Cubic PdAlSb from first principles

PdAlSb was built from NiAlP (F-43m) by replacing P by Sb, then replacing Ni by Pd.

r2SCAN: meta-GGA DFT (our DFT code), gave the structure
HSE06: hybrid DFT (our DFT code), relaxed for itself
PBEsol: plane-wave DFT (VASP), relaxed for itself
RPA@r2SCAN: random-phase approximation (VASP), at the r2SCAN geometry

Computing times, on virtual CPUs of a shared AMD EPYC server
Method | k-points | One run
r2SCAN (our DFT code) | 10×10×10 | 18 s on 1 CPU
r2SCAN (VASP) | 10×10×10 | not given
PBEsol (VASP) | 10×10×10 | not given
r2SCAN (our DFT code, second run) | 10×10×10 | 14 s on 1 CPU
HSE06 (our DFT code) | 8×8×8 | 40 s on 2 CPUs
RPA@r2SCAN (VASP) | n/a | not given
PBEsol+DMFT (w2dynamics) | 16×16×16 | not given
One run is the wall time to compute the 3-atom cell from scratch, at fixed geometry with those k-points, plus any analysis of its bands, orbitals and charges, which differs between methods. The RPA's time for a cell covers about twenty starts of its program, on the primitive cell and several k-meshes, which count as one run. DMFT's k-points and times are for primitive cells, which can have fewer atoms, and one run covers its bands and all the iterations of its loop.

The RPA's numerical error is about 5 meV per atom in a crystal with a clear gap and 15 in one without, or at times three times that, so it doesn't resolve smaller differences. The Fermi velocity is from interpolated bands, which at times puts it 10 to 20% too low. HSE06 tends to make a metal's bands too wide and its moments too large, so a GGA is often nearer to measurement. The density of states is a broadened average over interpolated bands, and can be 20% or more from the value at the Fermi level itself.

data_PdAlSb
_symmetry_space_group_name_H-M 'F-43m'
_symmetry_Int_Tables_number 216
_cell_length_a 6.213
_cell_length_b 6.213
_cell_length_c 6.213
_cell_angle_alpha 90
_cell_angle_beta 90
_cell_angle_gamma 90
loop_
_atom_site_label
_atom_site_fract_x
_atom_site_fract_y
_atom_site_fract_z
Al1 0.25 0.25 0.25
Sb1 0.25 0.25 0.75
Pd1 0 0 0

Property | r2SCAN | HSE06 | PBEsol | RPA@r2SCAN
Formation energy (eV/atom) | −0.448 | −0.570 | −0.463 | −0.477
Volume per atom (Å³) | 19.98 | 19.90 | 19.75 | n/a
Bulk modulus (GPa) | n/a | 103 | 109 | n/a
Density of states at E_F (states/eV per atom) | 0.26 | 0.23 | 0.28 | n/a
Highest phonon at Γ (cm⁻¹) | 201 | 196 | 209 | n/a
Mean Fermi velocity (10⁵ m/s) | 8.7 | 9.4 | 8.4 | n/a

It has no band gap in r2SCAN. It has none in HSE06 either. Dynamical mean-field theory (PBEsol+DMFT in w2dynamics; U = 5.1 eV and J = 0.7 eV on Pd d; a static U of 2 eV on Sb p) describes the paramagnet at 600 K. Such results depend on U and J, and some true Mott insulators stay metals. The paramagnet is a Fermi liquid. It has a mass enhancement of 1.0 and no large unscreened d moment.

At 0 K, r2SCAN finds no imaginary vibration at the zone centre.